Relaxed structures from a DFT study of interstitial B in ZnSe (F-43m)

They can include metastable forms and reference structures, such as a clean host or a free molecule. Learned potentials proposed many of the starting structures, and made any amorphous part.

A periodic cell (BSe27Zn27, charge +1), relaxed in DD-RSH-CAM:
55
Lattice="-8.4998 0 8.4998 0 8.4998 8.4998 -8.4998 8.4998 0" pbc="T T T"
Zn -5.61 2.955 2.678
Se -7.13 7.096 4.15
Se -4.202 4.315 4.157
Se -9.903 9.9 4.154
Zn -5.631 0.213 5.588
Zn -2.717 2.954 5.555
Zn -5.609 5.766 5.552
Zn -8.508 8.509 5.62
Zn -5.68 11.316 5.639
Zn -8.353 2.801 5.655
Se -7.024 4.347 6.974
Se -9.921 7.081 7.017
Se -12.617 10.014 6.968
Se -4.207 7.094 7.078
Se -7.107 9.912 7.061
Se -9.891 12.866 7.083
B -8.215 0.172 8.198
Zn -5.685 2.815 8.296
Zn -8.465 5.71 8.419
Zn -14.185 5.783 8.436
Zn -11.291 8.552 8.417
Zn -11.227 2.785 8.472
Zn -3.095 5.443 8.489
Zn -5.671 8.508 8.461
Zn -8.504 11.369 8.454
Zn -9.296 15.98 9.293
Se -15.651 9.825 9.565
Se -9.875 4.279 9.833
Se -12.711 7.133 9.828
Se -7.132 12.864 9.845
Se -7.062 7.08 9.879
Se -4.211 9.903 9.861
Se -9.912 9.956 9.869
Se -12.953 12.539 9.952
Se -10.686 14.878 10.629
Zn -8.508 2.791 11.183
Zn -11.291 5.72 11.248
Zn -14.211 8.494 11.191
Zn -8.462 8.552 11.248
Zn -5.75 5.621 11.334
Zn -11.382 11.253 11.34
Zn -3.078 8.522 11.526
Zn -8.545 13.94 11.545
Se -7.017 10.013 12.582
Se -9.872 7.132 12.671
Se -15.664 12.694 12.745
Se -12.792 9.82 12.754
Se -9.992 12.538 12.914
Se -12.934 15.503 12.894
Zn -8.478 5.786 14.143
Zn -11.236 8.489 14.173
Zn -11.377 14.119 14.206
Se -15.579 15.902 15.543
Se -9.611 9.807 15.632
Se -12.783 12.691 15.625

A periodic cell (BSe27Zn27, net moment 1 μB), relaxed in DD-RSH-CAM:
55
Lattice="-8.4998 0 8.4998 0 8.4998 8.4998 -8.4998 8.4998 0" pbc="T T T"
Zn -2.607 0.232 2.61
Zn -2.844 5.598 2.828
Zn -5.67 8.451 2.832
Se -7.084 7.023 4.246
Se -9.79 9.977 4.245
Se -4.248 4.173 4.255
Se -12.36 8.046 4.639
Zn -8.524 14.1 5.647
Zn -5.675 5.599 5.658
Zn -8.547 8.4 5.664
Zn -2.849 8.45 5.652
Zn -5.712 11.231 5.682
Zn -11.324 11.281 5.68
Zn -5.89 0.231 5.89
Se -9.973 6.944 7.03
Se -7.111 4.211 7.08
Se -4.254 7.017 7.066
Se -7.113 9.793 7.093
Se -9.905 12.687 7.098
Se -12.758 9.975 7.213
Zn -8.508 5.667 8.493
Zn -11.338 8.399 8.456
Zn -5.691 8.387 8.507
Zn -8.502 11.244 8.5
Zn -2.823 11.295 8.474
Zn -11.355 14.101 8.477
Zn -5.664 14.106 8.52
Zn -8.508 16.918 8.491
Zn -5.724 2.853 8.557
Se -4.286 9.897 9.845
Se -9.922 4.211 9.89
Se -12.756 7.022 9.919
Se -15.598 9.842 9.904
Se -9.909 9.794 9.889
Se -12.718 12.665 9.894
Se -7.092 12.679 9.91
Se -9.921 15.501 9.91
Se -7.039 6.962 9.963
Zn -8.446 2.853 11.278
Zn -8.495 8.388 11.31
Zn -11.321 11.232 11.289
Zn -5.666 11.281 11.335
Zn -8.482 14.106 11.338
Zn -14.119 14 11.387
Se -9.934 7.016 12.747
Se -12.759 9.865 12.743
Se -7.157 9.898 12.714
Se -9.886 12.637 12.694
B -12.78 14.791 12.726
Se -15.609 12.661 12.784
Zn -11.391 13.923 14.112
Zn -8.527 11.295 14.177
Se -9.92 9.841 15.581
Se -12.808 12.636 15.617
Se -15.589 15.501 15.579

A periodic cell (BSe27Zn27, charge -1), relaxed in DD-RSH-CAM:
55
Lattice="-8.4998 0 8.4998 0 8.4998 8.4998 -8.4998 8.4998 0" pbc="T T T"
Zn -2.67 0.199 2.651
Zn -2.852 5.563 2.825
Zn -5.666 8.434 2.835
Se -7.084 7 4.245
Se -9.728 10.006 4.201
Se -4.251 4.126 4.253
Se -12.243 8.277 4.76
Zn -8.592 8.38 5.647
Zn -8.505 14.077 5.646
Zn -5.678 5.563 5.651
Zn -2.85 8.434 5.652
Zn -11.328 11.2 5.677
Zn -5.713 11.262 5.669
Zn -5.855 0.2 5.826
Se -10.007 6.906 6.994
Se -7.139 9.805 7.046
Se -7.11 4.189 7.093
Se -4.257 6.99 7.06
Se -9.922 12.674 7.08
Se -12.807 10.005 7.274
Zn -8.554 5.658 8.448
Zn -11.357 8.38 8.406
Zn -5.728 8.39 8.453
Zn -8.51 11.242 8.491
Zn -2.811 11.25 8.497
Zn -11.356 14.078 8.499
Zn -5.652 14.066 8.507
Zn -8.489 16.891 8.511
Zn -14.207 11.405 8.635
Se -4.305 9.849 9.814
Se -9.91 4.189 9.892
Se -12.756 6.999 9.916
Se -7.111 6.993 9.894
Se -15.588 9.838 9.915
Se -9.958 9.806 9.859
Se -7.086 12.652 9.914
Se -9.92 15.491 9.931
Se -12.753 12.755 9.98
Zn -8.553 8.393 11.272
Zn -5.663 11.212 11.335
Zn -11.335 11.261 11.286
Zn -16.87 11.404 11.296
Zn -8.492 14.066 11.349
Zn -14.065 14.33 11.446
Se -9.943 6.99 12.745
Se -12.757 9.857 12.745
Se -7.188 9.853 12.692
Se -9.85 12.576 12.714
Se -15.524 12.75 12.75
B -12.699 14.961 12.804
Zn -11.471 13.884 14.022
Zn -8.503 11.249 14.191
Se -9.907 9.804 15.594
Se -12.783 12.581 15.648
Se -15.571 15.491 15.578

A periodic cell (BSe27Zn27, charge +1), relaxed in HSE06:
55
Lattice="-8.4998 0 8.4998 0 8.4998 8.4998 -8.4998 8.4998 0" pbc="T T T"
Zn -2.652 0.237 2.804
Zn -2.918 5.633 2.784
Zn -5.752 8.462 2.784
Se -4.286 4.227 4.253
Se -7.154 7.084 4.25
Se -9.773 10.094 4.31
Se -12.063 7.846 4.944
Zn -5.75 5.632 5.624
Zn -2.919 8.461 5.613
Zn -2.83 2.915 5.708
Zn -8.468 8.544 5.715
Zn -5.697 0.249 5.884
Zn -11.15 5.704 5.877
Se -7.189 4.191 6.993
Se -4.337 7.043 7.048
Se -7.047 9.944 7.136
Se -9.927 12.816 7.137
Se -9.758 7.133 7.285
Se -12.72 10.105 7.278
Zn -0.112 8.405 8.397
Zn -2.963 11.28 8.395
Zn -5.862 2.847 8.516
Zn -8.507 5.526 8.536
Zn -2.978 5.689 8.536
Zn -5.685 8.405 8.549
Zn -8.523 11.352 8.518
Zn -5.71 14.176 8.466
Zn -11.324 8.544 8.573
Se -10.066 4.187 9.833
Se -15.697 9.797 9.829
Se -12.795 7.079 9.877
Se -4.3 9.888 9.926
Se -7.101 12.772 9.919
Se -10.008 15.566 9.928
Se -7.045 6.791 10.023
Se -9.916 9.956 9.993
Se -13.082 12.794 9.989
Zn -8.565 2.812 11.137
B -5.95 5.379 11.146
Zn -5.707 11.34 11.33
Zn -11.468 11.372 11.349
Zn -8.546 14.174 11.325
Zn -8.503 8.414 11.352
Zn -13.367 14.966 12.317
Se -15.619 12.757 12.441
Se -9.992 7.036 12.703
Se -12.843 9.877 12.705
Se -7.098 9.876 12.739
Se -10.013 12.787 12.739
Zn -8.528 5.657 14.061
Zn -8.609 11.285 14.079
Zn -14.223 11.36 14.062
Se -10.007 9.864 15.511
Se -12.811 12.779 15.495
Se -15.602 15.56 15.488

A periodic cell (BSe27Zn27, charge +1), relaxed in DD-RSH-CAM:
55
Lattice="-8.4998 0 8.4998 0 8.4998 8.4998 -8.4998 8.4998 0" pbc="T T T"
Zn -2.641 0.246 2.823
Zn -2.916 5.625 2.776
Zn -5.757 8.466 2.776
Se -4.29 4.233 4.249
Se -7.148 7.08 4.243
Se -9.762 10.106 4.332
Se -12.041 7.866 4.975
Zn -5.754 5.628 5.63
Zn -2.924 8.454 5.613
Zn -2.827 2.929 5.709
Zn -8.453 8.545 5.715
Zn -5.686 0.27 5.899
Zn -11.124 5.713 5.895
Se -7.2 4.181 6.992
Se -4.342 7.04 7.051
Se -7.038 9.952 7.14
Se -9.916 12.827 7.141
Se -9.748 7.161 7.298
Se -12.695 10.115 7.289
Zn -0.121 8.382 8.38
Zn -2.985 11.275 8.38
Zn -5.867 2.842 8.512
Zn -8.509 5.522 8.534
Zn -2.989 5.676 8.54
Zn -8.521 11.352 8.523
Zn -5.711 14.17 8.464
Zn -5.696 8.396 8.555
Zn -11.32 8.549 8.596
Se -10.072 4.175 9.815
Se -15.711 9.788 9.81
Se -12.801 7.075 9.879
Se -4.296 9.875 9.926
Se -7.103 12.775 9.926
Se -10.023 15.566 9.928
Se -7.034 6.772 10.027
Se -9.905 9.965 10.015
Se -13.103 12.806 9.993
Zn -8.57 2.804 11.125
B -5.945 5.388 11.158
Zn -8.494 8.401 11.348
Zn -5.702 11.336 11.324
Zn -11.483 11.376 11.341
Zn -8.552 14.176 11.323
Se -15.618 12.76 12.423
Zn -13.355 14.975 12.35
Se -9.999 7.034 12.694
Se -12.844 9.87 12.7
Se -7.097 9.874 12.733
Se -10.023 12.787 12.729
Zn -8.526 5.649 14.046
Zn -14.231 11.36 14.047
Zn -8.62 11.276 14.067
Se -10.014 9.862 15.512
Se -12.817 12.788 15.472
Se -15.592 15.552 15.47

A periodic cell (BSe27Zn27, charge +2, atomic moments summing to 0.7 μB), relaxed in r2SCAN:
55
Lattice="-8.4998 0 8.4998 0 8.4998 8.4998 -8.4998 8.4998 0" pbc="T T T"
Zn -2.744 0.058 2.788
Zn -5.628 2.836 2.847
Zn -8.39 5.745 2.783
Zn -2.827 5.64 2.867
Se -4.23 4.227 4.28
Se -7.031 7.135 4.288
Se -9.85 9.91 4.286
Zn -5.599 0.049 5.64
Zn -8.412 2.876 5.638
Zn -5.625 5.674 5.67
Zn -8.692 8.285 5.666
Zn -11.303 11.331 5.674
Zn -6.314 10.444 6.326
Se -7.039 4.271 7.08
Se -4.24 7.133 7.076
Se -12.699 9.913 7.089
Se -9.853 12.719 7.083
Se -10.029 6.922 7.172
Se -7.636 9.321 7.686
Zn -2.739 5.744 8.434
Zn -8.442 0.039 8.482
Zn -5.599 2.874 8.454
Zn -8.494 5.581 8.538
Zn -11.383 8.471 8.539
Zn -5.615 8.288 8.734
Zn -8.668 11.36 8.711
Se -12.665 12.802 9.839
Se -4.239 9.912 9.897
Se -15.513 9.955 9.878
Se -7.038 12.72 9.895
Se -9.841 15.62 9.886
Se -9.919 4.181 9.962
Se -12.771 7.038 9.961
Se -7.127 6.926 10.074
Se -10.012 9.835 10.06
Zn -14.179 8.553 11.318
Zn -16.917 11.278 11.339
Zn -11.229 11.507 11.274
Zn -13.988 14.191 11.309
Zn -8.494 8.473 11.427
Se -7.042 9.916 12.741
Se -9.796 12.806 12.711
Se -12.673 15.639 12.716
Se -9.915 7.037 12.811
Se -12.734 10.187 12.778
Se -15.281 12.67 12.832
B -13.718 11.705 13.763
Zn -11.271 14.191 14.035
Zn -11.274 8.553 14.222
Zn -16.927 14.18 14.246
Se -12.789 12.672 15.323
Se -9.833 9.957 15.555
Se -15.517 15.625 15.558
Zn -11.298 11.279 16.957
Zn -14.205 14.18 16.967

A periodic cell (BSe27Zn27, atomic moments summing to 0.7 μB), relaxed in r2SCAN:
55
Lattice="-8.4998 0 8.4998 0 8.4998 8.4998 -8.4998 8.4998 0" pbc="T T T"
Zn -8.246 5.745 2.746
Zn -5.627 2.854 2.842
Zn -3.071 0.229 3.057
Se -4.184 4.248 4.244
Se -6.966 7.139 4.283
Se -9.851 9.918 4.254
Zn -11.238 5.673 5.623
Zn -5.628 5.653 5.645
Zn -5.672 0.043 5.705
Zn -8.442 8.499 5.683
Zn -11.269 11.343 5.665
Se -4.231 7.113 7.009
Se -7.048 4.238 7.054
Se -9.856 7.084 7.085
Se -12.689 9.917 7.074
Se -7.016 9.926 7.069
Se -9.848 12.748 7.083
Zn -3.054 5.455 8.29
Zn -5.679 2.785 8.449
Zn -14.061 5.662 8.449
Zn -11.215 2.828 8.473
Zn -8.43 5.673 8.489
Zn -11.282 8.504 8.497
Zn -5.622 8.501 8.497
Zn -8.436 11.321 8.505
Zn -16.835 8.418 8.566
Se -9.845 4.258 9.913
Se -12.693 7.085 9.91
Se -7.017 7.078 9.918
Se -15.503 9.932 9.931
Se -9.854 9.911 9.909
Se -4.236 9.984 9.877
Se -12.804 12.622 9.905
Se -6.956 12.713 9.858
B -9.099 15.598 9.879
Se -10.878 15.233 10.291
Zn -11.277 5.679 11.321
Zn -8.431 8.512 11.329
Zn -14.067 8.552 11.336
Zn -16.934 11.347 11.312
Zn -11.236 11.375 11.332
Zn -14.127 14.151 11.338
Se -9.845 7.08 12.737
Se -9.793 12.807 12.69
Se -12.631 9.931 12.763
Se -7.042 9.938 12.754
Se -15.536 12.727 12.768
Se -12.806 15.578 12.856
Zn -8.507 11.347 14.146
Zn -11.21 8.53 14.174
Zn -14.073 11.34 14.162
Zn -16.929 14.193 14.157
Se -9.78 9.869 15.632
Se -12.627 12.732 15.56
Se -15.487 15.566 15.56
